Relaxed structures from a DFT study of Ru on In's site in In2O3 (Ia-3)

They can include metastable forms and reference structures, such as a clean host or a free molecule. Learned potentials proposed many of the starting structures, and made any amorphous part.

A periodic cell (In31O48Ru, atomic moments summing to 1 μB), relaxed in r2SCAN:
80
Lattice="0 0 -10.1568 0 10.1568 0 10.1568 0 0" pbc="T T T"
In 5.068 0.019 -10.153
In 7.618 7.284 -10.153
In 0.033 0.009 -10.141
In 2.524 2.876 -10.146
In 2.554 7.977 -10.14
O 6.494 3.738 -9.184
O 1.424 6.421 -9.189
O 8.764 8.821 -9.19
O 3.567 1.297 -9.139
O 9.196 1.425 -8.815
O 0.959 3.663 -8.819
O 6.023 6.523 -8.825
O 4.095 8.839 -8.759
O 6.422 0.979 -8.737
O 3.733 4.096 -8.731
O 8.804 6.057 -8.73
O 1.417 9.192 -8.708
In 5.059 2.517 -7.958
In 0.024 7.627 -7.964
In 7.963 -0.001 -7.62
In 2.193 5.078 -7.619
In 7.263 5.078 -7.619
Ru 2.891 10.154 -7.622
In 0.026 2.527 -7.274
In 5.06 7.637 -7.282
O 1.413 0.965 -6.526
O 4.094 1.321 -6.478
O 8.805 4.098 -6.51
O 3.733 6.061 -6.509
O 6.421 9.177 -6.502
O 6.024 3.632 -6.416
O 0.959 6.493 -6.42
O 9.194 8.73 -6.425
O 8.762 1.333 -6.051
O 6.495 6.417 -6.055
O 3.564 8.859 -6.106
O 1.426 3.736 -6.049
In 2.554 2.177 -5.101
In 7.618 2.872 -5.087
In 5.074 5.082 -5.082
In 10.149 5.07 -5.082
In 2.524 7.279 -5.093
In 7.622 7.956 -5.083
In 0.033 10.146 -5.099
In 5.068 10.138 -5.088
O 6.503 1.334 -4.119
O 3.653 3.731 -4.122
O 8.728 6.416 -4.111
O 1.428 8.809 -4.097
O 0.975 1.42 -3.751
O 3.744 0.966 -3.66
O 9.182 3.648 -3.741
O 6.416 4.108 -3.658
O 1.334 6.045 -3.657
O 4.099 6.51 -3.745
O 6.042 8.725 -3.744
O 8.82 9.189 -3.663
In 5.077 2.539 -2.887
In 10.154 7.621 -2.876
In 2.202 0 -2.541
In 7.28 0 -2.541
In 2.876 5.077 -2.542
In 7.955 5.078 -2.542
In 10.155 2.534 -2.208
In 5.078 7.616 -2.196
O 8.82 0.967 -1.42
O 1.334 4.11 -1.425
O 6.417 6.047 -1.425
O 3.745 9.187 -1.425
O 6.042 1.43 -1.34
O 4.099 3.645 -1.339
O 9.182 6.508 -1.342
O 0.974 8.734 -1.329
O 1.428 1.345 -0.984
O 8.728 3.74 -0.973
O 3.654 6.423 -0.963
O 6.503 8.822 -0.963
In 7.622 2.199 0
In 5.074 5.073 -0.003
In 10.148 5.085 -0.001

A periodic cell (In31O48Ru, charge +2, atomic moments summing to 2.9 μB), relaxed in r2SCAN:
80
Lattice="0 0 -10.1568 0 10.1568 0 10.1568 0 0" pbc="T T T"
O 6.5 3.74 -9.184
O 1.424 6.479 -9.169
O 8.806 8.821 -9.18
O 3.448 1.243 -9.067
O 9.188 1.419 -8.821
O 0.955 3.694 -8.822
O 6.017 6.524 -8.837
O 6.39 0.981 -8.736
O 3.732 4.057 -8.733
O 8.8 6.054 -8.732
O 4.083 8.879 -8.71
O 1.492 9.269 -8.622
In 5.095 2.553 -7.957
In 10.142 7.591 -7.932
In 7.962 -0.001 -7.62
In 2.199 5.078 -7.62
In 7.267 5.078 -7.62
Ru 2.92 10.156 -7.619
In 10.142 2.564 -7.307
In 5.095 7.602 -7.284
O 1.493 0.887 -6.617
O 4.082 1.276 -6.531
O 8.799 4.101 -6.508
O 3.732 6.099 -6.507
O 6.389 9.175 -6.504
O 6.017 3.63 -6.403
O 0.956 6.461 -6.418
O 9.187 8.736 -6.419
O 3.448 8.911 -6.173
O 8.807 1.334 -6.059
O 1.425 3.677 -6.071
O 6.5 6.416 -6.055
In 2.555 2.198 -5.067
In 7.63 2.874 -5.081
In 5.087 5.096 -5.064
In 10.144 5.054 -5.073
In 2.491 7.247 -5.075
In 7.625 7.941 -5.068
In 0.004 10.127 -5.067
In 5.101 10.139 -5.066
O 6.509 1.335 -4.127
O 3.662 3.738 -4.124
O 8.734 6.411 -4.108
O 1.436 8.807 -4.094
O 0.984 1.41 -3.781
O 3.75 0.954 -3.698
O 9.186 3.64 -3.745
O 6.423 4.109 -3.659
O 1.326 6.031 -3.653
O 4.09 6.526 -3.748
O 6.035 8.722 -3.743
O 8.817 9.175 -3.647
In 5.091 2.55 -2.892
In -0.001 7.609 -2.866
In 2.209 -0.001 -2.542
In 7.282 -0.001 -2.541
In 2.872 5.078 -2.542
In 7.961 5.078 -2.542
In 10.155 2.546 -2.218
In 5.091 7.605 -2.191
O 8.817 0.98 -1.435
O 1.326 4.123 -1.431
O 6.423 6.046 -1.425
O 3.75 9.201 -1.386
O 6.035 1.433 -1.341
O 4.089 3.629 -1.336
O 9.186 6.516 -1.338
O 0.984 8.746 -1.302
O 1.437 1.348 -0.989
O 8.735 3.745 -0.975
O 3.662 6.418 -0.96
O 6.509 8.82 -0.955
In 0.004 0.028 -0.016
In 5.101 0.016 -0.017
In 7.625 2.215 -0.016
In 2.492 2.909 -0.008
In 5.087 5.06 -0.019
In 10.145 5.102 -0.011
In 7.63 7.281 -0.001
In 2.556 7.957 -0.016

A periodic cell (In63O96Ru, charge +1, atomic moments summing to 1.9 μB), relaxed in r2SCAN:
160
Lattice="-10.1568 -10.1568 0 -10.1568 0 -10.1568 0 -10.1568 -10.1568" pbc="T T T"
O -11.48 -11.434 -19.44
O -14.254 -13.795 -18.981
O -16.584 -16.206 -18.888
In -13.038 -15.223 -17.777
In -12.344 -10.178 -17.779
In -15.243 -12.699 -17.432
In -10.136 -7.63 -17.441
O -16.581 -14.262 -16.657
O -13.891 -11.13 -16.67
O -8.816 -9.2 -16.664
O -16.207 -18.888 -16.582
O -14.263 -16.657 -16.58
O -11.129 -11.587 -16.61
O -11.578 -8.816 -16.257
O -18.887 -16.583 -16.206
O -13.817 -13.895 -16.206
In -12.698 -17.433 -15.242
In -15.24 -15.24 -15.24
In -17.778 -13.037 -15.222
In -12.703 -12.36 -15.239
In -10.159 -10.16 -15.241
In -7.614 -7.962 -15.231
O -13.795 -18.981 -14.253
O -16.658 -16.58 -14.262
O -11.583 -13.896 -14.27
O -8.738 -11.499 -14.269
O -13.803 -8.817 -14.275
O -11.129 -16.669 -13.891
O -16.207 -13.817 -13.894
O -14.271 -11.582 -13.895
O -9.191 -8.735 -13.9
O -11.125 -6.507 -13.901
O -13.895 -16.206 -13.817
O -18.982 -14.253 -13.793
O -8.817 -14.274 -13.803
O -11.504 -11.127 -13.829
O -6.413 -9.187 -13.806
In -15.223 -17.777 -13.038
In -10.159 -12.698 -13.04
In -17.433 -15.242 -12.698
In -12.36 -15.239 -12.702
In -13.041 -10.159 -12.698
In -7.96 -10.159 -12.696
In -2.872 -10.175 -12.684
In -12.351 -5.082 -12.7
In -15.242 -12.702 -12.36
In -5.081 -12.7 -12.352
In -10.154 -7.617 -12.353
In -10.174 -17.779 -12.345
O -8.815 -16.252 -11.578
O -13.897 -14.269 -11.583
O -16.618 -11.129 -11.585
O -6.413 -11.123 -11.579
O -11.499 -9.188 -11.584
O -8.814 -6.045 -11.576
O -11.429 -19.44 -11.486
O -11.128 -13.829 -11.503
O -9.188 -11.584 -11.498
O -14.27 -8.738 -11.499
O -4.061 -8.736 -11.498
O -6.038 -6.51 -11.496
O -11.112 -3.648 -11.498
O -19.45 -11.474 -11.423
O -11.586 -16.611 -11.128
O -16.671 -13.89 -11.129
O -6.506 -13.9 -11.126
O -13.832 -11.503 -11.127
O -3.648 -11.498 -11.114
O -8.729 -8.815 -11.125
O -11.579 -6.414 -11.124
In -10.159 -15.24 -10.159
In -12.699 -13.04 -10.159
In -7.616 -12.353 -10.155
In -17.78 -12.345 -10.17
In -15.242 -10.158 -10.159
In -10.157 -10.157 -10.157
In -5.071 -10.155 -10.154
In -12.697 -7.96 -10.159
In -7.614 -7.273 -10.154
In -10.154 -5.073 -10.154
In -5.078 -5.078 -10.157
In -12.684 -2.872 -10.175
In -7.63 -17.441 -10.138
In -2.534 -7.968 -10.143
O -8.735 -13.9 -9.19
O -11.585 -11.499 -9.188
O -16.666 -8.815 -9.199
O -6.481 -8.81 -9.186
O -13.807 -6.413 -9.187
O -3.643 -6.423 -9.185
O -8.727 -3.702 -9.185
O -0.864 -8.839 -8.89
O -9.201 -16.665 -8.816
O -14.275 -13.803 -8.817
O -16.253 -11.578 -8.815
O -6.043 -11.575 -8.814
O -11.125 -8.729 -8.815
O -9.185 -6.484 -8.81
O -8.884 -0.873 -8.828
O -11.499 -14.268 -8.738
O -8.814 -11.125 -8.729
O -13.901 -9.19 -8.735
O -3.695 -9.184 -8.729
O -6.416 -6.044 -8.73
O -11.498 -4.061 -8.735
In -10.159 -12.696 -7.96
In -15.232 -7.613 -7.961
In -5.071 -7.611 -7.954
In -10.139 -2.534 -7.968
In -7.962 -15.232 -7.614
In -12.353 -10.154 -7.617
In -7.272 -10.155 -7.615
In -17.442 -10.138 -7.63
In -7.953 -5.074 -7.611
In -2.88 -5.071 -7.615
In -10.155 -7.615 -7.273
In -5.09 -2.536 -7.275
O -13.9 -11.126 -6.507
O -8.81 -9.186 -6.484
O -1.331 -6.06 -6.52
O -11.496 -6.039 -6.51
O -6.419 -4.107 -6.496
O -9.188 -13.806 -6.412
O -11.122 -11.578 -6.413
O -6.042 -8.731 -6.418
O -4.106 -6.496 -6.419
O -9.184 -3.644 -6.423
O -3.655 -3.733 -6.051
O -6.519 -1.332 -6.06
O -6.511 -11.496 -6.038
O -11.576 -8.815 -6.044
O -8.731 -6.417 -6.044
In -12.7 -12.351 -5.082
In -10.154 -10.154 -5.073
In -5.078 -10.157 -5.078
In -7.61 -7.953 -5.075
In -2.536 -7.276 -5.091
In -10.157 -5.078 -5.078
In -5.073 -5.073 -5.074
In 0 -5.078 -5.078
In -7.615 -2.881 -5.071
In -5.078 0 -5.078
O -8.736 -11.497 -4.056
O -6.496 -6.419 -4.107
O -1.426 -3.731 -4.107
O -9.184 -8.726 -3.703
O -3.732 -6.051 -3.656
O -6.051 -3.656 -3.734
O -4.106 -1.425 -3.731
O -11.497 -11.113 -3.649
O -6.422 -9.183 -3.643
In -10.177 -12.683 -2.872
In -5.07 -7.614 -2.881
In -7.97 -10.135 -2.534
In -7.276 -5.09 -2.536
O -3.73 -4.107 -1.425
O -6.059 -6.519 -1.332
O -8.833 -8.879 -0.873
In -5.078 -5.078 0
Ru 0 0 0

A periodic cell (In63O96Ru, atomic moments summing to 1 μB), relaxed in r2SCAN:
160
Lattice="-10.1568 -10.1568 0 -10.1568 0 -10.1568 0 -10.1568 -10.1568" pbc="T T T"
O -11.503 -11.463 -19.394
O -14.259 -13.801 -18.976
O -16.584 -16.207 -18.893
In -13.038 -15.229 -17.777
In -12.332 -10.177 -17.792
In -15.238 -12.698 -17.43
In -10.152 -7.638 -17.448
O -16.581 -14.266 -16.659
O -13.889 -11.127 -16.667
O -8.815 -9.197 -16.658
O -16.208 -18.893 -16.584
O -14.267 -16.659 -16.58
O -11.126 -11.591 -16.582
O -18.893 -16.584 -16.208
O -13.815 -13.895 -16.205
O -11.583 -8.818 -16.225
In -12.697 -17.431 -15.238
In -15.239 -15.238 -15.238
In -17.778 -13.037 -15.229
In -12.699 -12.355 -15.237
In -10.161 -10.158 -15.239
In -7.618 -7.965 -15.236
O -13.802 -18.976 -14.259
O -16.66 -16.58 -14.267
O -11.582 -13.895 -14.267
O -8.735 -11.499 -14.267
O -13.808 -8.816 -14.269
O -11.129 -16.664 -13.891
O -16.206 -13.814 -13.895
O -14.269 -11.582 -13.895
O -9.191 -8.734 -13.895
O -11.125 -6.504 -13.896
O -13.896 -16.205 -13.814
O -18.977 -14.257 -13.8
O -8.816 -14.269 -13.808
O -11.501 -11.126 -13.815
O -6.418 -9.188 -13.81
In -15.229 -17.777 -13.038
In -10.158 -12.697 -13.04
In -17.431 -15.238 -12.697
In -12.356 -15.238 -12.699
In -13.041 -10.159 -12.696
In -7.962 -10.158 -12.697
In -2.866 -10.16 -12.679
In -12.349 -5.077 -12.696
In -15.24 -12.698 -12.355
In -10.156 -7.617 -12.351
In -10.178 -17.792 -12.337
In -5.077 -12.697 -12.35
O -8.818 -16.225 -11.583
O -13.896 -14.267 -11.582
O -16.589 -11.124 -11.588
O -6.418 -11.124 -11.58
O -11.499 -9.189 -11.582
O -8.815 -6.047 -11.579
O -11.463 -19.394 -11.515
O -11.127 -13.816 -11.5
O -9.188 -11.582 -11.498
O -19.399 -11.505 -11.452
O -14.269 -8.735 -11.499
O -4.09 -8.731 -11.496
O -6.045 -6.506 -11.498
O -11.116 -3.654 -11.498
O -11.59 -16.582 -11.125
O -16.666 -13.89 -11.127
O -6.504 -13.896 -11.126
O -13.818 -11.5 -11.126
O -3.653 -11.5 -11.117
O -8.731 -8.815 -11.125
O -11.58 -6.419 -11.124
In -7.637 -17.447 -10.153
In -10.158 -15.239 -10.16
In -12.697 -13.041 -10.159
In -7.616 -12.352 -10.156
In -17.791 -12.337 -10.171
In -15.24 -10.16 -10.158
In -10.157 -10.157 -10.157
In -5.073 -10.154 -10.156
Ru -0.001 -10.153 -10.155
In -12.698 -7.962 -10.158
In -7.617 -7.273 -10.155
In -10.156 -5.076 -10.153
In -5.078 -5.079 -10.157
In -12.678 -2.868 -10.16
In -2.521 -7.978 -10.142
O -8.734 -13.895 -9.19
O -11.583 -11.499 -9.189
O -16.661 -8.814 -9.197
O -6.496 -8.814 -9.188
O -13.81 -6.418 -9.188
O -3.648 -6.425 -9.187
O -8.724 -3.732 -9.189
O -0.917 -8.805 -8.859
O -9.198 -16.66 -8.815
O -14.269 -13.809 -8.816
O -16.223 -11.583 -8.817
O -6.045 -11.579 -8.815
O -11.126 -8.732 -8.815
O -9.187 -6.498 -8.814
O -8.852 -0.921 -8.801
O -11.499 -14.267 -8.735
O -8.815 -11.125 -8.732
O -13.896 -9.19 -8.734
O -3.726 -9.19 -8.725
O -6.418 -6.047 -8.732
O -11.495 -4.09 -8.731
In -10.158 -12.697 -7.962
In -15.237 -7.617 -7.964
In -5.074 -7.616 -7.958
In -10.136 -2.522 -7.976
In -7.965 -15.237 -7.618
In -17.449 -10.153 -7.636
In -12.352 -10.156 -7.617
In -7.273 -10.155 -7.617
In -7.958 -5.076 -7.615
In -2.883 -5.077 -7.617
In -10.155 -7.617 -7.273
In -5.084 -2.537 -7.275
O -13.896 -11.126 -6.504
O -8.813 -9.188 -6.499
O -1.337 -6.056 -6.513
O -11.498 -6.045 -6.506
O -6.418 -4.109 -6.499
O -9.189 -13.81 -6.418
O -11.123 -11.58 -6.419
O -6.045 -8.732 -6.419
O -4.108 -6.5 -6.418
O -9.185 -3.65 -6.423
O -6.512 -1.338 -6.055
O -6.506 -11.498 -6.045
O -11.579 -8.815 -6.046
O -8.732 -6.419 -6.046
O -3.654 -3.734 -6.047
In -12.696 -12.35 -5.077
In -10.153 -10.156 -5.075
In -5.078 -10.157 -5.079
In -7.615 -7.959 -5.077
In -2.536 -7.276 -5.085
In -10.157 -5.079 -5.079
In -5.075 -5.076 -5.075
In 0 -5.078 -5.078
In -7.616 -2.883 -5.076
In -5.079 0 -5.078
O -8.731 -11.495 -4.087
O -6.499 -6.419 -4.109
O -1.421 -3.73 -4.105
O -11.499 -11.118 -3.655
O -9.189 -8.723 -3.732
O -3.733 -6.048 -3.654
O -6.047 -3.655 -3.734
O -4.106 -1.422 -3.73
O -6.424 -9.186 -3.648
In -10.161 -12.676 -2.865
In -5.076 -7.616 -2.884
In -7.98 -10.136 -2.523
In -7.276 -5.085 -2.537
O -3.73 -4.107 -1.421
O -6.056 -6.513 -1.337
O -8.809 -8.851 -0.921
In -5.079 -5.079 0

A periodic cell (In63O96Ru, charge +2, atomic moments summing to 2.9 μB), relaxed in r2SCAN:
160
Lattice="-10.1568 -10.1568 0 -10.1568 0 -10.1568 0 -10.1568 -10.1568" pbc="T T T"
O -11.458 -11.409 -19.501
O -14.253 -13.792 -18.986
O -16.579 -16.2 -18.882
In -13.038 -15.221 -17.778
In -12.352 -10.17 -17.766
In -15.247 -12.699 -17.435
In -10.122 -7.616 -17.423
O -16.579 -14.259 -16.655
O -13.892 -11.13 -16.671
O -8.81 -9.202 -16.667
O -16.2 -18.88 -16.581
O -14.258 -16.653 -16.58
O -11.131 -11.578 -16.646
O -11.568 -8.812 -16.27
O -18.88 -16.579 -16.202
O -13.818 -13.891 -16.21
In -12.699 -17.433 -15.248
In -15.239 -15.239 -15.241
In -17.777 -13.038 -15.222
In -12.709 -12.363 -15.239
In -10.153 -10.158 -15.24
In -7.608 -7.959 -15.225
O -13.792 -18.984 -14.254
O -16.653 -16.579 -14.26
O -11.582 -13.893 -14.276
O -8.741 -11.5 -14.273
O -13.801 -8.819 -14.281
O -11.13 -16.669 -13.893
O -16.209 -13.818 -13.893
O -14.274 -11.581 -13.896
O -9.188 -8.735 -13.902
O -11.124 -6.511 -13.906
O -13.892 -16.209 -13.819
O -18.984 -14.252 -13.794
O -8.819 -14.279 -13.802
O -11.506 -11.129 -13.846
O -6.409 -9.189 -13.805
In -15.221 -17.777 -13.04
In -10.159 -12.7 -13.042
In -17.434 -15.247 -12.701
In -12.363 -15.237 -12.711
In -13.04 -10.159 -12.702
In -7.96 -10.16 -12.697
In -2.893 -10.191 -12.699
In -12.354 -5.091 -12.708
In -10.17 -17.765 -12.354
In -15.237 -12.71 -12.365
In -5.09 -12.706 -12.356
In -10.153 -7.619 -12.355
O -8.812 -16.268 -11.57
O -13.894 -14.274 -11.583
O -16.643 -11.132 -11.579
O -6.413 -11.126 -11.58
O -11.5 -9.191 -11.588
O -8.813 -6.043 -11.575
O -11.409 -19.499 -11.46
O -11.129 -13.845 -11.507
O -9.191 -11.586 -11.501
O -14.272 -8.741 -11.501
O -4.046 -8.746 -11.503
O -6.034 -6.513 -11.496
O -11.111 -3.648 -11.505
O -19.5 -11.458 -11.411
O -11.578 -16.644 -11.133
O -16.67 -13.892 -11.131
O -6.51 -13.904 -11.126
O -13.845 -11.506 -11.131
O -3.648 -11.504 -11.113
O -8.728 -8.814 -11.124
O -11.578 -6.413 -11.128
In -10.158 -15.239 -10.155
In -12.7 -13.04 -10.16
In -17.764 -12.352 -10.172
In -7.618 -12.354 -10.155
In -15.239 -10.153 -10.159
In -10.157 -10.157 -10.158
In -5.075 -10.16 -10.157
In -12.695 -7.96 -10.162
In -7.613 -7.273 -10.156
In -10.155 -5.075 -10.162
In -5.078 -5.078 -10.158
In -12.697 -2.892 -10.193
In -7.616 -17.422 -10.124
In -2.549 -7.961 -10.145
O -8.735 -13.901 -9.189
O -11.586 -11.5 -9.192
O -16.666 -8.81 -9.203
O -6.468 -8.808 -9.185
O -13.803 -6.409 -9.191
O -3.644 -6.422 -9.185
O -8.735 -3.669 -9.184
O -0.813 -8.855 -8.906
O -8.904 -0.814 -8.857
O -9.202 -16.666 -8.812
O -14.279 -13.8 -8.82
O -16.268 -11.568 -8.813
O -6.042 -11.572 -8.815
O -11.123 -8.728 -8.816
O -9.184 -6.468 -8.81
O -11.5 -14.271 -8.742
O -8.813 -11.123 -8.73
O -13.901 -9.187 -8.736
O -3.669 -9.182 -8.737
O -6.42 -6.04 -8.733
O -11.502 -4.046 -8.747
In -10.16 -12.695 -7.962
In -15.223 -7.607 -7.96
In -5.077 -7.604 -7.951
In -10.143 -2.549 -7.963
In -7.959 -15.223 -7.609
In -12.353 -10.153 -7.619
In -7.273 -10.154 -7.615
In -17.421 -10.122 -7.618
In -7.95 -5.077 -7.605
In -2.88 -5.066 -7.615
In -10.155 -7.614 -7.276
In -5.092 -2.537 -7.277
O -13.904 -11.125 -6.512
O -8.809 -9.184 -6.472
O -1.329 -6.061 -6.522
O -11.494 -6.035 -6.515
O -6.422 -4.104 -6.497
O -9.189 -13.803 -6.411
O -11.125 -11.578 -6.413
O -6.041 -8.731 -6.419
O -4.104 -6.495 -6.423
O -9.184 -3.643 -6.423
O -3.66 -3.735 -6.056
O -6.521 -1.33 -6.062
O -6.513 -11.495 -6.036
O -11.573 -8.813 -6.044
O -8.732 -6.42 -6.041
In -12.706 -12.354 -5.092
In -10.16 -10.155 -5.075
In -5.079 -10.157 -5.08
In -7.606 -7.951 -5.076
In -2.537 -7.276 -5.094
In -10.157 -5.078 -5.08
In -5.075 -5.075 -5.076
In 0 -5.078 -5.08
In -7.614 -2.88 -5.068
In -5.078 0 -5.08
O -6.496 -6.423 -4.106
O -1.434 -3.735 -4.115
O -8.745 -11.501 -4.046
O -9.183 -8.735 -3.674
O -3.734 -6.055 -3.662
O -6.055 -3.661 -3.736
O -4.114 -1.434 -3.736
O -11.504 -11.112 -3.649
O -6.422 -9.185 -3.643
In -10.192 -12.697 -2.894
In -5.067 -7.614 -2.882
In -7.961 -10.144 -2.55
In -7.275 -5.092 -2.538
O -3.734 -4.114 -1.435
O -6.061 -6.521 -1.331
O -8.854 -8.904 -0.82
Ru -10.157 -10.157 -0.002
In -5.078 -5.078 -0.002

A periodic cell (In31O48Ru, charge +2, net moment 3 μB), relaxed in HSE06:
80
Lattice="0 0 -10.1568 0 10.1568 0 10.1568 0 0" pbc="T T T"
In 7.606 2.193 -10.155
In 2.545 2.891 -10.121
O 8.858 8.915 -9.356
O 3.685 1.356 -9.199
O 6.515 3.74 -9.187
O 1.41 6.482 -9.184
O 9.354 1.298 -8.918
O 1.24 9.354 -8.861
O 0.959 3.687 -8.803
O 8.801 6.113 -8.761
O 6.046 6.525 -8.832
O 4.042 8.758 -8.805
O 6.482 0.975 -8.748
O 3.731 4.118 -8.727
In 5.092 2.562 -7.951
In 0.003 7.608 -7.966
In 2.891 0.038 -7.614
In 2.207 5.093 -7.597
In 7.274 5.099 -7.619
In 7.962 10.152 -7.611
In 0.037 2.545 -7.267
In 5.057 7.616 -7.278
O 1.355 0.959 -6.472
O 8.828 4.108 -6.527
O 3.733 6.061 -6.494
O 9.181 8.745 -6.485
O 6.415 9.184 -6.518
O 4.117 1.432 -6.427
O 6.06 3.665 -6.425
O 0.971 6.515 -6.419
O 8.757 1.354 -6.116
O 6.49 6.422 -6.063
O 3.63 8.829 -6.05
O 1.431 3.733 -6.041
In 5.077 0 -5.081
In 10.155 0 -5.081
In 2.561 2.208 -5.066
In 7.615 2.881 -5.101
In 5.077 5.078 -5.081
In 10.156 5.078 -5.081
In 2.539 7.275 -5.06
In 7.594 7.948 -5.096
O 6.524 1.327 -4.111
O 3.664 3.734 -4.098
O 8.723 6.423 -4.12
O 1.398 8.802 -4.046
O 0.974 1.411 -3.677
O 9.183 3.641 -3.743
O 6.421 4.095 -3.668
O 4.094 6.491 -3.737
O 6.038 8.724 -3.735
O 8.799 9.197 -3.689
O 3.739 0.972 -3.644
O 1.326 6.048 -3.634
In 5.098 2.54 -2.884
In 10.117 7.611 -2.894
In 2.192 0.005 -2.551
In 7.947 5.063 -2.565
In 2.88 5.057 -2.543
In 7.264 10.119 -2.548
In 10.151 2.548 -2.196
In 5.063 7.594 -2.21
O 6.112 1.398 -1.357
O 1.353 4.043 -1.401
O 6.423 6.039 -1.435
O 9.196 6.47 -1.359
O 3.673 9.181 -1.414
O 8.914 0.802 -1.3
O 4.108 3.631 -1.33
O 0.801 8.859 -1.244
O 8.744 3.674 -0.978
O 3.639 6.416 -0.975
O 6.469 8.801 -0.962
O 1.296 1.241 -0.805
Ru -0.001 0 -0.002
In 5.077 0 -0.003
In 5.077 5.078 -0.003
In 10.155 5.078 -0.003
In 7.61 7.265 -0.041
In 2.547 7.963 -0.007

A periodic cell (In31O48Ru, charge +1, net moment 2 μB), relaxed in HSE06:
80
Lattice="0 0 -10.1568 0 10.1568 0 10.1568 0 0" pbc="T T T"
In 7.622 2.184 -10.147
In 2.529 2.873 -10.138
O 8.833 8.89 -9.298
O 3.673 1.348 -9.199
O 6.511 3.736 -9.186
O 1.418 6.454 -9.187
O 9.294 1.322 -8.89
O 0.96 3.675 -8.81
O 6.05 6.52 -8.827
O 4.057 8.747 -8.811
O 1.265 9.297 -8.839
O 6.451 0.972 -8.739
O 3.729 4.109 -8.734
O 8.807 6.096 -8.75
In 5.085 2.55 -7.957
In 0.009 7.623 -7.975
In 2.873 0.021 -7.629
In 2.201 5.087 -7.608
In 7.275 5.094 -7.621
In 7.971 10.145 -7.626
In 0.02 2.53 -7.285
In 5.062 7.619 -7.279
O 1.348 0.96 -6.485
O 8.823 4.105 -6.522
O 3.734 6.056 -6.498
O 9.184 8.736 -6.456
O 6.419 9.183 -6.515
O 4.108 1.425 -6.428
O 6.054 3.661 -6.424
O 0.972 6.512 -6.423
O 8.746 1.348 -6.099
O 1.424 3.73 -6.05
O 6.494 6.422 -6.058
O 3.636 8.824 -6.054
In 5.077 0 -5.081
In 10.155 -0.001 -5.081
In 2.549 2.201 -5.072
In 7.617 2.88 -5.096
In 5.077 5.078 -5.081
In 10.156 5.078 -5.081
In 2.537 7.276 -5.066
In 7.605 7.955 -5.089
O 6.519 1.332 -4.108
O 3.66 3.735 -4.103
O 8.73 6.425 -4.111
O 1.409 8.808 -4.064
O 0.971 1.419 -3.705
O 9.182 3.644 -3.739
O 6.42 4.1 -3.664
O 4.1 6.495 -3.738
O 6.047 8.731 -3.733
O 8.807 9.196 -3.676
O 3.735 0.973 -3.647
O 1.331 6.051 -3.639
In 5.092 2.537 -2.883
In 10.135 7.626 -2.876
In 7.954 5.069 -2.553
In 2.183 0.01 -2.535
In 2.879 5.063 -2.541
In 7.282 10.135 -2.533
In 10.145 2.533 -2.187
In 5.069 7.606 -2.204
O 6.096 1.409 -1.351
O 1.347 4.059 -1.412
O 6.425 6.048 -1.427
O 9.195 6.482 -1.351
O 3.704 9.184 -1.423
O 8.89 0.86 -1.322
O 4.105 3.636 -1.335
O 0.861 8.834 -1.271
O 8.736 3.702 -0.975
O 3.643 6.42 -0.976
O 6.482 8.808 -0.963
O 1.321 1.266 -0.862
In 5.077 0 -0.003
Ru 10.155 -0.001 -0.002
In 5.077 5.078 -0.003
In 10.156 5.078 -0.003
In 7.625 7.283 -0.024
In 2.532 7.972 -0.015

A periodic cell (In31O48Ru, net moment 1 μB), relaxed in HSE06:
80
Lattice="0 0 -10.1568 0 10.1568 0 10.1568 0 0" pbc="T T T"
In 2.515 2.868 -10.155
In 7.634 2.179 -10.143
O 3.657 1.347 -9.2
O 6.503 3.736 -9.187
O 1.421 6.433 -9.19
O 8.801 8.857 -9.238
O 9.232 1.355 -8.858
O 0.957 3.665 -8.816
O 6.048 6.515 -8.821
O 4.078 8.741 -8.816
O 1.294 9.242 -8.811
O 6.423 0.972 -8.734
O 3.727 4.107 -8.739
O 8.808 6.074 -8.741
In 5.077 2.544 -7.964
In 0.008 7.64 -7.982
In 2.859 0.009 -7.641
In 2.19 5.084 -7.619
In 7.273 5.087 -7.623
In 7.978 10.146 -7.64
In 10.155 2.523 -7.296
In 5.067 7.624 -7.279
O 1.339 0.965 -6.498
O 8.815 4.107 -6.514
O 3.731 6.054 -6.503
O 6.42 9.188 -6.511
O 4.099 1.423 -6.431
O 6.046 3.66 -6.423
O 0.969 6.511 -6.426
O 9.181 8.733 -6.428
O 8.733 1.347 -6.074
O 1.415 3.733 -6.057
O 6.496 6.423 -6.054
O 3.639 8.823 -6.057
In 5.074 0.003 -5.081
In 10.152 0.003 -5.082
In 2.537 2.199 -5.08
In 7.616 2.884 -5.089
In 5.074 5.082 -5.081
In 10.152 5.082 -5.081
In 2.532 7.281 -5.074
In 7.611 7.964 -5.083
O 6.508 1.341 -4.106
O 3.652 3.74 -4.109
O 8.732 6.43 -4.105
O 1.414 8.817 -4.086
O 3.73 0.976 -3.653
O 0.966 1.43 -3.734
O 9.18 3.652 -3.735
O 6.416 4.109 -3.659
O 4.102 6.503 -3.74
O 6.049 8.739 -3.733
O 8.809 9.198 -3.664
O 1.334 6.056 -3.648
In 5.081 2.539 -2.883
In 10.15 7.64 -2.867
In 2.172 0.019 -2.524
In 2.876 5.075 -2.54
In 7.957 5.08 -2.543
In 7.287 10.155 -2.523
In 10.139 2.523 -2.179
In 5.071 7.619 -2.199
O 8.853 0.92 -1.355
O 1.34 4.088 -1.422
O 6.421 6.056 -1.424
O 3.724 9.191 -1.429
O 6.071 1.422 -1.346
O 4.1 3.647 -1.341
O 9.191 6.498 -1.346
O 0.913 8.813 -1.302
O 8.726 3.731 -0.973
O 3.645 6.426 -0.976
O 6.491 8.815 -0.963
O 1.349 1.304 -0.926
In 5.074 0.003 -0.003
Ru 10.151 0.007 -0.001
In 5.074 5.082 -0.003
In 10.152 5.081 -0.002
In 7.632 7.294 -0.006
In 2.516 7.984 -0.019
